MnWSn (P63/mmc)

This crystal was modelled from MnFeSn (P63/mmc; itself made from MnFeGe by substitution) by replacing Fe by W.

How was it computed?
PBEsol: plane-wave DFT (GPAW), gave the structure
SevenNet-0: machine-learned potential, relaxed for itself

Computing times, on virtual CPUs of a shared server
Method | k-points | One run
PBEsol (GPAW) | 10×10×7 | 2 min on 6 CPUs
SevenNet-0 | n/a | under 1 s on 1 CPU
One run is the wall time to compute the 6-atom cell from scratch, at fixed geometry with those k-points, plus any analysis of its bands, orbitals and charges, which differs between methods.

A machine-learned potential finds that this structure, once disturbed, distorts and gains at least 330 meV per atom. The density of states is a broadened average over interpolated bands, and can be 20% or more from the value at the Fermi level itself. The formation energy's elemental references include antiferromagnetic fcc Mn. The spins were started parallel, and another order may lie lower.

What does the calculation predict?
Method | Formation energy (eV/atom) | Spin moment per atom (μB) | Volume per atom (Å³) | Density of states at E_F (states/eV per atom)
PBEsol | 0.688 | 0.70 | 16.37 | 0.81
SevenNet-0 | 0.540 | n/a | 16.96 | n/a

It has no band gap in PBEsol, and the states at the Fermi level are mainly W d and Mn d. Local-orbital PBEsol in the program CP2K disagrees on the formation energy, giving 0.900 eV/atom.

What is known of its stability?
At 0 K, SevenNet-0 finds it unstable, with imaginary vibration at the zone centre (down to 105i cm⁻¹). In PBEsol it is unstable against its elements.

Where are the atoms?
Hexagonal, P63/mmc (No. 194), with a = 4.603 Å, c = 5.351 Å
Mn 2a (0, 0, 0)
W 2d (2/3, 1/3, 1/4)
Sn 2c (1/3, 2/3, 1/4)